Relaxed structures: NbVB8

Hydrostatic pressure was applied to NbVB8. The atoms and the lattice relaxed at each pressure.

NbVB8 (C2/m), relaxed in PBEsol:
{"group": "C2/m", "cell": {"a": 5.775, "b": 5.735, "c": 5.772, "beta": 118.87}, "sites": [["B", "8j", 0.0876, 0.3464, 0.8969], ["B", "8j", 0.099, 0.1606, 0.4093], ["Nb", "2a", 0, 0, 0], ["V", "2d", 0, 0.5, 0.5]]}

NbVB8 (C2/m), relaxed in HISS:
{"group": "C2/m", "cell": {"a": 5.771, "b": 5.692, "c": 5.764, "beta": 118.67}, "sites": [["B", "8j", 0.0868, 0.346, 0.8955], ["B", "8j", 0.0994, 0.1612, 0.4092], ["Nb", "2a", 0, 0, 0], ["V", "2d", 0, 0.5, 0.5]]}

NbVB8 (C2/m), at 3 GPa, relaxed in r2SCAN:
{"group": "C2/m", "cell": {"a": 5.79, "b": 5.721, "c": 5.785, "beta": 118.72}, "sites": [["B", "8j", 0.0872, 0.3465, 0.8968], ["B", "8j", 0.0989, 0.1612, 0.4091], ["Nb", "2a", 0, 0, 0], ["V", "2d", 0, 0.5, 0.5]]}

NbVB8 (C2/m), at 3 GPa, relaxed in PBEsol:
{"group": "C2/m", "cell": {"a": 5.75, "b": 5.72, "c": 5.748, "beta": 118.95}, "sites": [["B", "8j", 0.0874, 0.3465, 0.897], ["B", "8j", 0.0989, 0.1604, 0.4096], ["Nb", "2a", 0, 0, 0], ["V", "2d", 0, 0.5, 0.5]]}

NbVB8 (C2/m), at 3 GPa, relaxed in HISS:
{"group": "C2/m", "cell": {"a": 5.748, "b": 5.678, "c": 5.741, "beta": 118.74}, "sites": [["B", "8j", 0.0865, 0.3462, 0.8956], ["B", "8j", 0.0993, 0.161, 0.4095], ["Nb", "2a", 0, 0, 0], ["V", "2d", 0, 0.5, 0.5]]}

NbVB8 (C2/m), at 6 GPa, relaxed in r2SCAN:
{"group": "C2/m", "cell": {"a": 5.766, "b": 5.706, "c": 5.762, "beta": 118.77}, "sites": [["B", "8j", 0.087, 0.3465, 0.8968], ["B", "8j", 0.0989, 0.1609, 0.4094], ["Nb", "2a", 0, 0, 0], ["V", "2d", 0, 0.5, 0.5]]}

NbVB8 (C2/m), at 6 GPa, relaxed in PBEsol:
{"group": "C2/m", "cell": {"a": 5.727, "b": 5.705, "c": 5.726, "beta": 119.03}, "sites": [["B", "8j", 0.0871, 0.3466, 0.8971], ["B", "8j", 0.0988, 0.1601, 0.4099], ["Nb", "2a", 0, 0, 0], ["V", "2d", 0, 0.5, 0.5]]}

NbVB8 (C2/m), at 6 GPa, relaxed in HISS:
{"group": "C2/m", "cell": {"a": 5.725, "b": 5.665, "c": 5.719, "beta": 118.81}, "sites": [["B", "8j", 0.0864, 0.3463, 0.8958], ["B", "8j", 0.0993, 0.1608, 0.4098], ["Nb", "2a", 0, 0, 0], ["V", "2d", 0, 0.5, 0.5]]}

NbVB8 (C2/m), at 12 GPa, relaxed in r2SCAN:
{"group": "C2/m", "cell": {"a": 5.721, "b": 5.679, "c": 5.718, "beta": 118.9}, "sites": [["B", "8j", 0.0866, 0.3467, 0.8969], ["B", "8j", 0.0987, 0.1605, 0.4099], ["Nb", "2a", 0, 0, 0], ["V", "2d", 0, 0.5, 0.5]]}

NbVB8 (C2/m), at 12 GPa, relaxed in PBEsol:
{"group": "C2/m", "cell": {"a": 5.685, "b": 5.678, "c": 5.685, "beta": 119.22}, "sites": [["B", "8j", 0.0866, 0.3469, 0.8972], ["B", "8j", 0.0987, 0.1597, 0.4105], ["Nb", "2a", 0, 0, 0], ["V", "2d", 0, 0.5, 0.5]]}

NbVB8 (C2/m), at 12 GPa, relaxed in HISS:
{"group": "C2/m", "cell": {"a": 5.684, "b": 5.64, "c": 5.68, "beta": 118.95}, "sites": [["B", "8j", 0.086, 0.3465, 0.896], ["B", "8j", 0.0991, 0.1603, 0.4104], ["Nb", "2a", 0, 0, 0], ["V", "2d", 0, 0.5, 0.5]]}

NbVB8 (C2/m), at 12 GPa, relaxed in HSE06:
{"group": "C2/m", "cell": {"a": 5.696, "b": 5.664, "c": 5.693, "beta": 119.07}, "sites": [["B", "8j", 0.0861, 0.3468, 0.8965], ["B", "8j", 0.0988, 0.16, 0.4103], ["Nb", "2a", 0, 0, 0], ["V", "2d", 0, 0.5, 0.5]]}
